Triclinic Cu2CdSnS2Se2 from first principles

This crystal was modelled from Cu2CdSnS2Se2 (C2) by rearranging the Cu and Cd atoms into a pattern of space group P1.

r2SCAN: meta-GGA DFT (VASP), gave the structure
HSE06: hybrid DFT (VASP), at the r2SCAN geometry
PBEsol: plane-wave DFT (VASP), relaxed for itself

Computing times, on virtual CPUs of a shared Intel Xeon server
Method | k-points | One run
r2SCAN (VASP) | 4×4×3 | not given
r2SCAN (GPAW) | 4×4×3 | 20 min on 8 CPUs
PBEsol (VASP) | 4×4×3 | not given
r2SCAN-L (VASP) | 4×4×3 | not given
PBE0 (VASP) | 2×2×2 | not given
HSE06 (VASP) | 2×2×2 | not given
One run is the wall time to compute the 16-atom cell from scratch, at fixed geometry with those k-points, plus any analysis of its bands, orbitals and charges, which differs between methods.

The formation energy's elemental references include the S8 molecule. A review of the runs doubts the band gap from PBE0 (VASP), as the step to a band edge, which was taken from another method's bands, may not hold here.

The crystal is triclinic (P1). Its primitive cell in extended XYZ format, in Å:
16
Lattice="-6.3701 -2.8338 -0.0671 -3.7993 2.8343 -5.1207 2.5593 -5.6419 -5.03" pbc="T T T"
S -0.512 -4.158 -8.252
S -3.294 -4.147 -3.312
S -4.469 -4.268 -6.867
S -0.57 -1.227 -1.931
Cu -6.328 -5.614 -6.58
Cu -1.382 0.023 -3.719
Cu -3.864 2.599 -5.042
Cu -3.767 -2.859 -5.195
Cd -2.455 -2.781 -1.328
Cd -5.049 -2.774 -8.813
Se -2.072 -7.116 -5.691
Se -1.815 -1.463 -5.613
Se -5.727 -1.57 -4.464
Se 0.745 -4.175 -4.58
Sn -2.487 -5.513 -7.673
Sn -2.535 0.031 -7.578

Property | Method and value
Band gap (eV) | HSE06 gives 0.66
Formation energy (eV/atom) | r2SCAN gives −0.475, PBEsol gives −0.373
Volume per atom (Å³) | r2SCAN gives 22.82, PBEsol gives 22.31

At 0 K, the machine-learned potential PET-MAD-S 1.6 finds no imaginary vibration in a supercell of 64 atoms. In r2SCAN another ordering, of space group P1, lies 16 meV/atom lower.